Relaxed structures: LiH

In LiH, every H atom was replaced by F or Cl. Each began in the structure of LiH, and the atoms and the lattice relaxed within its symmetry.

LiF (Fm-3m), relaxed in PBE (VASP):
{"group": "Fm-3m", "cell": {"a": 4.053}, "sites": [["F", "4b", 0, 0, 0.5], ["Li", "4a", 0, 0, 0]]}
